Relaxed structures: Ta2FeIr2NiZn2

In Ta2FeIr2NiZn2, every Fe atom was replaced by Mn or Os. Each began in the structure of Ta2FeIr2NiZn2, and the atoms and the lattice relaxed within its symmetry.

Ta2FeIr2NiZn2 (P-4m2), relaxed in r2SCAN (GPAW) (doubtful: it relaxed to a cell whose proportions differ from the given one's by over 8%):
{"group": "P-4m2", "cell": {"a": 4.144, "c": 6.515}, "sites": [["Fe", "1a", 0, 0, 0], ["Ir", "1b", 0.5, 0.5, 0], ["Ir", "1d", 0, 0, 0.5], ["Ni", "1c", 0.5, 0.5, 0.5], ["Ta", "2g", 0, 0.5, 0.2446], ["Zn", "2g", 0, 0.5, 0.7492]]}

Ta2MnIr2NiZn2 (P-4m2), relaxed in r2SCAN (GPAW):
{"group": "P-4m2", "cell": {"a": 4.281, "c": 6.136}, "sites": [["Ir", "1b", 0.5, 0.5, 0], ["Ir", "1d", 0, 0, 0.5], ["Mn", "1a", 0, 0, 0], ["Ni", "1c", 0.5, 0.5, 0.5], ["Ta", "2g", 0, 0.5, 0.2442], ["Zn", "2g", 0, 0.5, 0.7484]]}

Ta2OsIr2NiZn2 (P-4m2), relaxed in r2SCAN (GPAW) (doubtful: it relaxed to a cell whose proportions differ from the given one's by over 8%):
{"group": "P-4m2", "cell": {"a": 4.334, "c": 6.166}, "sites": [["Ir", "1b", 0.5, 0.5, 0], ["Ir", "1d", 0, 0, 0.5], ["Ni", "1c", 0.5, 0.5, 0.5], ["Os", "1a", 0, 0, 0], ["Ta", "2g", 0, 0.5, 0.2537], ["Zn", "2g", 0, 0.5, 0.7396]]}

Ta2OsIr2NiZn2 (P-4m2), relaxed in SCAN+rVV10 (VASP):
{"group": "P-4m2", "cell": {"a": 4.131, "c": 6.594}, "sites": [["Ir", "1b", 0.5, 0.5, 0], ["Ir", "1d", 0, 0, 0.5], ["Ni", "1c", 0.5, 0.5, 0.5], ["Os", "1a", 0, 0, 0], ["Ta", "2g", 0, 0.5, 0.2485], ["Zn", "2g", 0, 0.5, 0.7399]]}

Ta2OsIr2NiZn2 (P-4m2), relaxed in MS0 (VASP):
{"group": "P-4m2", "cell": {"a": 4.112, "c": 6.713}, "sites": [["Ir", "1b", 0.5, 0.5, 0], ["Ir", "1d", 0, 0, 0.5], ["Ni", "1c", 0.5, 0.5, 0.5], ["Os", "1a", 0, 0, 0], ["Ta", "2g", 0, 0.5, 0.2479], ["Zn", "2g", 0, 0.5, 0.7409]]}
